Relaxed structures: Mo6AlSi

In Mo6AlSi, one Si atom in 4 was replaced by Ge or As. All runs used one cell of 32 atoms, in which the atoms and the lattice relaxed.

Ge substituting for Si in Mo6AlSi (Pm-3), 1 in 4, relaxed in PBE (Quantum ESPRESSO):
{"group": "Im-3", "cell": {"a": 9.888}, "sites": [["Al", "8c", 0.25, 0.25, 0.25], ["Ge", "2a", 0, 0, 0], ["Mo", "24g", 0, 0.1245, 0.2519], ["Mo", "24g", 0, 0.376, 0.2503], ["Si", "6b", 0, 0, 0.5]]}

As substituting for Si in Mo6AlSi (Pm-3), 1 in 4, relaxed in PBE (Quantum ESPRESSO):
{"group": "Im-3", "cell": {"a": 9.886}, "sites": [["Al", "8c", 0.25, 0.25, 0.25], ["As", "2a", 0, 0, 0], ["Mo", "24g", 0, 0.1246, 0.2521], ["Mo", "24g", 0, 0.3761, 0.2506], ["Si", "6b", 0, 0, 0.5]]}
